Relaxed structures: CuAlO2

In CuAlO2, a fraction x of the Al atoms was replaced by La. Every composition used one cell of 12 atoms with 3 of these sites, and the atoms and the lattice relaxed.

Cu3LaAl2O6 (C2/m), unstable to distortion according to a learned potential, relaxed in PBEsol (VASP):
{"group": "C2/m", "cell": {"a": 5.421, "b": 9.41, "c": 5.947, "beta": 107.33}, "sites": [["Al", "4h", 0, 0.3334, 0.5], ["Cu", "2b", 0, 0.5, 0], ["Cu", "4g", 0, 0.1968, 0], ["La", "2c", 0, 0, 0.5], ["O", "4i", 0.0432, 0.5, 0.3186], ["O", "8j", 0.1374, 0.1985, 0.3204]]}

Cu3LaAl2O6 (C2/m), unstable to distortion according to a learned potential, relaxed in PBE+U (SIESTA):
{"group": "C2/m", "cell": {"a": 5.499, "b": 9.542, "c": 6.057, "beta": 106.8}, "sites": [["Al", "4h", 0, 0.3332, 0.5], ["Cu", "2b", 0, 0.5, 0], ["Cu", "4g", 0, 0.1989, 0], ["La", "2c", 0, 0, 0.5], ["O", "4i", 0.0471, 0.5, 0.321], ["O", "8j", 0.1383, 0.198, 0.3219]]}

Cu3La2AlO6 (C2/m), unstable to distortion according to a learned potential, relaxed in PBEsol (VASP):
{"group": "C2/m", "cell": {"a": 6.021, "b": 10.5, "c": 5.964, "beta": 110.4}, "sites": [["Al", "2c", 0, 0, 0.5], ["Cu", "2b", 0, 0.5, 0], ["Cu", "4g", 0, 0.131, 0], ["La", "4h", 0, 0.3327, 0.5], ["O", "4i", 0.1558, 0.5, 0.3196], ["O", "8j", 0.0761, 0.1374, 0.3211]]}

Cu3La2AlO6 (C2/m), unstable to distortion according to a learned potential, relaxed in PBE+U (SIESTA):
{"group": "C2/m", "cell": {"a": 6.102, "b": 10.63, "c": 6.083, "beta": 109.81}, "sites": [["Al", "2c", 0, 0, 0.5], ["Cu", "2b", 0, 0.5, 0], ["Cu", "4g", 0, 0.129, 0], ["La", "4h", 0, 0.3328, 0.5], ["O", "4i", 0.1546, 0.5, 0.3205], ["O", "8j", 0.0795, 0.1382, 0.3229]]}

CuLaO2 (started in C2/m), relaxed in PBE+U (SIESTA):
{"group": "R-3m", "cell": {"a": 3.854, "c": 17.271}, "sites": [["Cu", "3a", 0, 0, 0], ["La", "3b", 0, 0, 0.5], ["O", "6c", 0, 0, 0.1068]]}
